Relaxed structures: CuI

The amount of Te in CuI was varied, by putting it in place of one I atom (site 3 of 6) in cells of 36 and 12 atoms. In each cell the atoms and the lattice relaxed.

CuI (P3m1), relaxed in PBE+D3(BJ) (Quantum ESPRESSO):
{"group": "P3m1", "cell": {"a": 4.065, "c": 21.109}, "sites": [["Cu", "1a", 0, 0, 0.1145], ["Cu", "1a", 0, 0, 0.4489], ["Cu", "1a", 0, 0, 0.7816], ["Cu", "1b", "1/3", "2/3", 0.051], ["Cu", "1b", "1/3", "2/3", 0.3856], ["Cu", "1c", "2/3", "1/3", 0.7181], ["I", "1a", 0, 0, 0.3261], ["I", "1a", 0, 0, 0.6589], ["I", "1a", 0, 0, 0.9918], ["I", "1b", "1/3", "2/3", 0.174], ["I", "1b", "1/3", "2/3", 0.5084], ["I", "1c", "2/3", "1/3", 0.8411]]}

CuI (P3m1), relaxed in PBEsol+D3(BJ) (GPAW):
{"group": "P3m1", "cell": {"a": 4.007, "c": 20.598}, "sites": [["Cu", "1a", 0, 0, 0.1147], ["Cu", "1a", 0, 0, 0.449], ["Cu", "1a", 0, 0, 0.7819], ["Cu", "1b", "1/3", "2/3", 0.0508], ["Cu", "1b", "1/3", "2/3", 0.3853], ["Cu", "1c", "2/3", "1/3", 0.7179], ["I", "1a", 0, 0, 0.3242], ["I", "1a", 0, 0, 0.6572], ["I", "1a", 0, 0, 0.99], ["I", "1b", "1/3", "2/3", 0.1758], ["I", "1b", "1/3", "2/3", 0.5102], ["I", "1c", "2/3", "1/3", 0.843]]}

CuI (P3m1), relaxed in r2SCAN+D3(BJ) (GPAW):
{"group": "P3m1", "cell": {"a": 4.114, "c": 21.631}, "sites": [["Cu", "1a", 0, 0, 0.1142], ["Cu", "1a", 0, 0, 0.4481], ["Cu", "1a", 0, 0, 0.7812], ["Cu", "1b", "1/3", "2/3", 0.0518], ["Cu", "1b", "1/3", "2/3", 0.3858], ["Cu", "1c", "2/3", "1/3", 0.7188], ["I", "1a", 0, 0, 0.3282], ["I", "1a", 0, 0, 0.6613], ["I", "1a", 0, 0, 0.9944], ["I", "1b", "1/3", "2/3", 0.1718], ["I", "1b", "1/3", "2/3", 0.5057], ["I", "1c", "2/3", "1/3", 0.8387]]}

CuI (P3m1), relaxed in LDA (SIESTA):
{"group": "P3m1", "cell": {"a": 4.03, "c": 21.144}, "sites": [["Cu", "1a", 0, 0, 0.1145], ["Cu", "1a", 0, 0, 0.4485], ["Cu", "1a", 0, 0, 0.7816], ["Cu", "1b", "1/3", "2/3", 0.0513], ["Cu", "1b", "1/3", "2/3", 0.3856], ["Cu", "1c", "2/3", "1/3", 0.7184], ["I", "1a", 0, 0, 0.3262], ["I", "1a", 0, 0, 0.6592], ["I", "1a", 0, 0, 0.9922], ["I", "1b", "1/3", "2/3", 0.1737], ["I", "1b", "1/3", "2/3", 0.5079], ["I", "1c", "2/3", "1/3", 0.8408]]}

Te substituting for I (site 3 of 6) in CuI (P3m1), 5.56% Te, spin-polarized, relaxed in PBE+D3(BJ) (Quantum ESPRESSO):
{"group": "P31m", "cell": {"a": 7.032, "c": 21.095}, "sites": [["Cu", "1a", 0, 0, 0.0551], ["Cu", "1a", 0, 0, 0.3842], ["Cu", "2b", "1/3", "2/3", 0.0496], ["Cu", "2b", "1/3", "2/3", 0.3845], ["Cu", "3c", 0, 0.3185, 0.1178], ["Cu", "3c", 0, 0.3332, 0.7819], ["Cu", "3c", 0, 0.334, 0.4474], ["Cu", "3c", 0, 0.6666, 0.7186], ["I", "1a", 0, 0, 0.5071], ["I", "2b", "1/3", "2/3", 0.1718], ["I", "2b", "1/3", "2/3", 0.5076], ["I", "3c", 0, 0.3325, 0.9923], ["I", "3c", 0, 0.3333, 0.659], ["I", "3c", 0, 0.3334, 0.3247], ["I", "3c", 0, 0.6666, 0.8415], ["Te", "1a", 0, 0, 0.1773]]}

Te substituting for I (site 3 of 6) in CuI (P3m1), 5.56% Te, spin-polarized, relaxed in LDA (SIESTA):
{"group": "P31m", "cell": {"a": 6.969, "c": 21.129}, "sites": [["Cu", "1a", 0, 0, 0.0558], ["Cu", "1a", 0, 0, 0.3845], ["Cu", "2b", "1/3", "2/3", 0.0502], ["Cu", "2b", "1/3", "2/3", 0.385], ["Cu", "3c", 0, 0.3182, 0.1172], ["Cu", "3c", 0, 0.3333, 0.7812], ["Cu", "3c", 0, 0.3341, 0.4477], ["Cu", "3c", 0, 0.6666, 0.7183], ["I", "1a", 0, 0, 0.507], ["I", "2b", "1/3", "2/3", 0.1719], ["I", "2b", "1/3", "2/3", 0.5076], ["I", "3c", 0, 0.3322, 0.9926], ["I", "3c", 0, 0.3333, 0.6588], ["I", "3c", 0, 0.3334, 0.3254], ["I", "3c", 0, 0.6666, 0.8408], ["Te", "1a", 0, 0, 0.1774]]}

Te substituting for I (site 3 of 6) in CuI (P3m1), 16.7% Te, relaxed in PBE+D3(BJ) (Quantum ESPRESSO):
12
Lattice="4.0222 0 0 -2.0111 3.4833 0 0 0 21.1623" pbc="T T T"
Cu 0 2.322 1.155
Cu 0 0 2.527
Te 0 2.322 3.7
I 0 0 6.847
Cu 0 2.322 8.131
Cu 0 0 9.438
I 0 2.322 10.731
I 0 0 13.923
Cu 2.011 1.161 15.205
Cu 0 0 16.519
I 2.011 1.161 17.802
I 0 0 20.996

Te substituting for I (site 3 of 6) in CuI (P3m1), 16.7% Te, relaxed in PBEsol+D3(BJ) (GPAW):
12
Lattice="3.9628 0 0 -1.9814 3.4319 0 0 0 20.6375" pbc="T T T"
Cu 0 2.288 1.136
Cu 0 0 2.485
Te 0 2.288 3.635
I 0 0 6.631
Cu 0 2.288 7.92
Cu 0 0 9.204
I 0 2.288 10.501
I 0 0 13.535
Cu 1.981 1.144 14.82
Cu 0 0 16.111
I 1.981 1.144 17.399
I 0 0 20.448

Te substituting for I (site 3 of 6) in CuI (P3m1), 16.7% Te, relaxed in r2SCAN+D3(BJ) (GPAW):
12
Lattice="4.0694 0 0 -2.0347 3.5242 0 0 0 21.7079" pbc="T T T"
Cu 0 2.349 1.212
Cu 0 0 2.632
Te 0 2.349 3.712
I 0 0 7.079
Cu 0 2.349 8.352
Cu 0 0 9.669
I 0 2.349 10.95
I 0 0 14.325
Cu 2.035 1.175 15.6
Cu 0 0 16.92
I 2.035 1.175 18.196
I 0 0 21.599

Te substituting for I (site 3 of 6) in CuI (P3m1), 16.7% Te, relaxed in LDA (SIESTA):
12
Lattice="3.9875 0 0 -1.9937 3.4533 0 0 0 21.2262" pbc="T T T"
Cu 0 2.302 1.179
Cu 0 0 2.517
Te 0 2.302 3.713
I 0 0 6.876
Cu 0 2.302 8.158
Cu 0 0 9.463
I 0 2.302 10.754
I 0 0 13.969
Cu 1.994 1.151 15.252
Cu 0 0 16.559
I 1.994 1.151 17.843
I 0 0 21.075
